Trigonal VIrNiSi3 from first principles

This crystal was derived from VCoNiSi3 (R3m; itself made from CoSi2 by substitution) by replacing Co by Ir.

Method
Structure relaxed by HSE06 in our DFT code. Also run on that structure: RPA@r2SCAN (VASP). Relaxed separately: r2SCAN (our DFT code).

Computing times, on virtual CPUs of a shared AMD EPYC server
Method | k-points | One run
HSE06 (our DFT code) | 8×8×8 | 72 s on 4 CPUs
HSE06 (VASP) | 4×4×4 | not given
r2SCAN (our DFT code) | 8×8×8 | 54 s on 1 CPU
rMS-RPBEl (VASP) | 8×8×8 | not given
r2SCAN+rVV10 (our DFT code) | 8×8×8 | 27 s on 1 CPU
PBE0 (VASP) | 5×5×5 | not given
RPA@r2SCAN (VASP) | n/a | not given
One run is the wall time to compute the 6-atom cell from scratch, at fixed geometry with those k-points, plus any analysis of its bands, orbitals and charges, which differs between methods. Semilocal runs correct the energies, forces and stresses of HSE06 (VASP) for a coarse k-mesh, and a single run's time leaves them out. The RPA's time for a cell covers about twenty starts of its program, on the primitive cell and several k-meshes, which count as one run.

The properties listed below are for a state with no moment on Ni. Spin-orbit coupling is left out of the properties listed below, though the crystal holds Ir. The RPA's numerical error is about 5 meV per atom in a crystal with a clear gap and 15 in one without, or at times three times that, so it doesn't resolve smaller differences. Its formation energies count from magnetic elements whose own energies can be 0.1 to 0.2 eV per atom off.

Structure
The crystal is trigonal (R3m). Its primitive cell in extended XYZ format, in Å:
6
Lattice="3.8727 0 0 -1.9364 -3.3539 0 0 2.2359 -6.5426" pbc="T T T"
Si 1.936 -1.118 -4.205
Si 1.936 1.118 -5.765
Si 0 0 -2.313
V 0 -2.236 -0.807
Ir 0 -2.236 -3.263
Ni 0 0 -0.003

Properties
Band gap (eV): HSE06 gives 0.55, r2SCAN gives 0.27
Formation energy (eV/atom): HSE06 gives −0.518, r2SCAN gives −0.492, RPA@r2SCAN gives −0.393
Volume per atom (Å³): HSE06 gives 14.16, r2SCAN gives 14.30

In HSE06 the gap is indirect; the valence edge is mainly V d; the conduction edge is mainly V d. PBE0 typically makes a semiconductor's gap 0.5 eV too wide. The hybrid PBE0 in the program VASP disagrees on the band gap, giving 1.21 eV.

Stability
At 0 K, the machine-learned potential MACE-MPA-0 finds no imaginary vibration in a supercell of 24 atoms.